Relaxed structures: ZrTaSe4

Biaxial strain was applied to a sheet of ZrTaSe4 in its plane. Positive strain is tensile. Only the atoms relaxed in the strained cells.

A sheet of ZrTaSe4, +0.8% biaxial strain in its plane, relaxed in PBE (VASP):
6
Lattice="0 3.6584 0 -6.3587 0 0 0 0 16.2629" pbc="T T F"
Se -4.184 0 6.525
Se -1.128 1.829 6.502
Zr 0 0 8.131
Ta -3.179 1.829 8.131
Se -2.175 0 9.738
Se -5.231 1.829 9.761

A sheet of ZrTaSe4, +1.6% biaxial strain in its plane, relaxed in PBE (VASP):
6
Lattice="0 3.6874 0 -6.4091 0 0 0 0 16.2629" pbc="T T F"
Se -4.216 0 6.537
Se -1.139 1.844 6.514
Zr 0 0 8.131
Ta -3.205 1.844 8.131
Se -2.194 0 9.726
Se -5.271 1.844 9.749

A sheet of ZrTaSe4, +3.2% biaxial strain in its plane, relaxed in PBE (VASP):
6
Lattice="0 3.7455 0 -6.5101 0 0 0 0 16.2629" pbc="T T F"
Se -1.16 1.873 6.539
Se -4.279 0 6.561
Zr 0 0 8.131
Ta -3.255 1.873 8.131
Se -2.231 0 9.702
Se -5.35 1.873 9.723
